Relaxed structures: InGaAsSb

Films of InGaAsSb with (11-20) faces were cut to different thicknesses. Each has the bulk's composition, and bare surfaces. Indices refer to the conventional cell of the ordered crystal (P3m1). The in-plane lattice was held at the bulk's, and all atoms relaxed.

InGaAsSb (P3m1), relaxed in PBE (VASP):
{"group": "P3m1", "cell": {"a": 4.371, "c": 7.264}, "sites": [["As", "1b", "1/3", "2/3", 0.8873], ["Ga", "1a", 0, 0, 0.9862], ["In", "1b", "1/3", "2/3", 0.5185], ["Sb", "1a", 0, 0, 0.3578]]}

The (11-20) surface of InGaAsSb (P3m1), 4.4 Å film, relaxed in PBE (VASP):
8
Lattice="7.2639 0 0 0 7.5708 0 0 0 15.1855" pbc="T T F"
Sb 4.78 6.156 5.996
As 0.96 3.917 6.549
Ga 7.147 6.034 7.217
In 3.458 4.082 7.4
In 3.458 0.297 7.785
Ga 7.147 2.248 7.969
As 0.96 0.132 8.637
Sb 4.78 2.37 9.189

The (11-20) surface of InGaAsSb (P3m1), 6.6 Å film, relaxed in PBE (VASP):
12
Lattice="7.2639 0 0 0 7.5708 0 0 0 17.371" pbc="T T F"
Sb 4.715 6.535 6.086
As 0.824 3.698 6.466
In 3.416 4.151 6.829
Ga 7.129 5.911 7.056
Sb 4.753 2.446 8.686
Ga 0.246 2.627 8.686
In 3.681 7.339 8.686
As 0.925 7.564 8.686
Ga 7.129 5.911 10.315
In 3.416 4.151 10.542
As 0.824 3.698 10.905
Sb 4.715 6.535 11.285

The (11-20) surface of InGaAsSb (P3m1), 8.7 Å film, relaxed in PBE (VASP):
16
Lattice="7.2639 0 0 0 7.5708 0 0 0 19.5565" pbc="T T F"
Sb 4.723 6.449 5.936
As 0.82 3.749 6.631
In 3.404 4.208 6.995
Ga 7.047 5.936 7.16
In 3.617 7.441 8.4
As 0.905 0.012 8.685
Ga 0.193 2.548 8.742
Sb 4.718 2.464 8.78
Sb 4.718 6.249 10.776
Ga 0.193 6.333 10.815
As 0.905 3.797 10.872
In 3.617 3.655 11.156
Ga 7.047 2.151 12.396
In 3.404 0.422 12.561
As 0.82 7.534 12.925
Sb 4.723 2.664 13.621
